Relaxed structures: Ti4Nb2Mo

The outermost plane of Nb on both faces of a (001) film of Ti4Nb2Mo was replaced by V, Cr or Ta. The film has 14 atoms in its cell. They relaxed, at the in-plane lattice that an earlier step gave it.

A (001) film of Ti4Nb2Mo, about 12 Å thick ({11-20} on the underlying hexagonal axes), relaxed in PBEsol:
14
Lattice="2.8258 0.0051 0 -1.0576 6.7976 0 0 0 24.161" pbc="T T F"
Nb 0.225 2.767 6.743
Ti 1.867 5.07 7.408
Ti 1.872 0.913 8.239
Mo 1.06 3.263 9.102
Ti 0.218 5.649 9.84
Ti 0.202 1.332 10.735
Nb 1.918 3.735 11.629
Nb 1.155 6.154 12.532
Ti 1.104 1.754 13.426
Ti 0.029 4.234 14.321
Mo -0.813 6.621 15.059
Ti 2.259 2.178 15.922
Ti 1.207 4.818 16.753
Nb 1.081 0.319 17.418

A (001) film of Ti4Nb2Mo, about 12 Å thick ({11-20} on the underlying hexagonal axes), with V for the outermost Nb, relaxed in PBEsol:
14
Lattice="2.8258 0.0051 0 -1.0576 6.7976 0 0 0 23.6758" pbc="T T F"
V 0.229 2.8 6.693
Ti 1.867 5.012 7.185
Ti 1.884 0.946 7.966
Mo 1.047 3.263 8.876
Ti 0.226 5.681 9.59
Ti 0.191 1.321 10.497
Nb 1.912 3.735 11.391
Nb 1.161 6.154 12.285
Ti 1.115 1.764 13.179
Ti 0.022 4.203 14.086
Mo -0.8 6.621 14.8
Ti 2.247 2.145 15.71
Ti 1.206 4.877 16.491
V 1.077 0.286 16.982

A (001) film of Ti4Nb2Mo, about 12 Å thick ({11-20} on the underlying hexagonal axes), with Cr for the outermost Nb, relaxed in PBEsol:
14
Lattice="2.8258 0.0051 0 -1.0576 6.7976 0 0 0 23.6758" pbc="T T F"
Cr 0.102 2.735 6.812
Ti 1.852 4.854 7.171
Ti 1.916 0.956 7.893
Mo 0.982 3.234 8.905
Ti 0.175 5.696 9.579
Ti 0.132 1.322 10.524
Nb 1.894 3.737 11.427
Nb 1.18 6.151 12.249
Ti 1.174 1.764 13.152
Ti 0.073 4.188 14.097
Mo -0.734 6.65 14.771
Ti 2.215 2.135 15.783
Ti 1.222 5.034 16.504
Cr 1.204 0.351 16.864

A (001) film of Ti4Nb2Mo, about 12 Å thick ({11-20} on the underlying hexagonal axes), with Ta for the outermost Nb, relaxed in PBEsol:
14
Lattice="2.8258 0.0051 0 -1.0576 6.7976 0 0 0 23.6758" pbc="T T F"
Ta 0.258 2.775 6.491
Ti 1.843 5.083 7.15
Ti 1.837 0.921 7.985
Mo 1.062 3.272 8.861
Ti 0.216 5.65 9.598
Ti 0.194 1.337 10.488
Nb 1.914 3.736 11.387
Nb 1.159 6.152 12.289
Ti 1.111 1.748 13.188
Ti 0.032 4.233 14.078
Mo -0.814 6.611 14.815
Ti 2.295 2.17 15.691
Ti 1.231 4.806 16.526
Ta 1.047 0.311 17.185
